Relaxed structures: NbSe2

In NbSe2, one Nb atom in 12 (site 3 of 3) was replaced by Ti or Pb. All runs used one cell of 36 atoms, in which the atoms and the lattice relaxed.

NbSe2 (P-6m2), relaxed in rVV10:
{"group": "P-6m2", "cell": {"a": 3.509, "c": 25.53}, "sites": [["Nb", "1a", 0, 0, 0], ["Nb", "1f", "2/3", "1/3", 0.5], ["Nb", "2g", 0, 0, 0.2482], ["Se", "2g", 0, 0, 0.4337], ["Se", "2h", "1/3", "2/3", 0.1822], ["Se", "2h", "1/3", "2/3", 0.3147], ["Se", "2i", "2/3", "1/3", 0.0663]]}

Ti substituting for Nb (site 3 of 3) in NbSe2 (P-6m2), 1 in 12, spin-polarized, relaxed in rVV10:
{"group": "P31m", "cell": {"a": 6.088, "c": 25.488}, "sites": [["Nb", "1a", 0, 0, 0.2482], ["Nb", "1a", 0, 0, 0.9997], ["Nb", "2b", "1/3", "2/3", 0.2482], ["Nb", "2b", "1/3", "2/3", 0.7519], ["Nb", "2b", "1/3", "2/3", 0.9998], ["Nb", "3c", 0, 0.3334, 0.5002], ["Se", "1a", 0, 0, 0.4338], ["Se", "1a", 0, 0, 0.5666], ["Se", "2b", "1/3", "2/3", 0.4338], ["Se", "2b", "1/3", "2/3", 0.5666], ["Se", "3c", 0, 0.3333, 0.066], ["Se", "3c", 0, 0.3334, 0.9335], ["Se", "3c", 0, 0.6667, 0.3148], ["Se", "3c", 0, 0.6667, 0.1821], ["Se", "3c", 0, 0.669, 0.686], ["Se", "3c", 0, 0.6693, 0.8171], ["Ti", "1a", 0, 0, 0.7518]]}

Pb substituting for Nb (site 3 of 3) in NbSe2 (P-6m2), 1 in 12, relaxed in rVV10:
{"group": "P31m", "cell": {"a": 6.174, "c": 25.488}, "sites": [["Nb", "1a", 0, 0, 0.0016], ["Nb", "1a", 0, 0, 0.2479], ["Nb", "2b", "1/3", "2/3", 0.0018], ["Nb", "2b", "1/3", "2/3", 0.2478], ["Nb", "2b", "1/3", "2/3", 0.7591], ["Nb", "3c", 0, 0.3329, 0.4982], ["Pb", "1a", 0, 0, 0.7338], ["Se", "1a", 0, 0, 0.4327], ["Se", "1a", 0, 0, 0.5648], ["Se", "2b", "1/3", "2/3", 0.4325], ["Se", "2b", "1/3", "2/3", 0.5634], ["Se", "3c", 0, 0.3333, 0.0671], ["Se", "3c", 0, 0.3334, 0.9359], ["Se", "3c", 0, 0.5844, 0.684], ["Se", "3c", 0, 0.6466, 0.822], ["Se", "3c", 0, 0.6666, 0.3137], ["Se", "3c", 0, 0.6667, 0.1824]]}
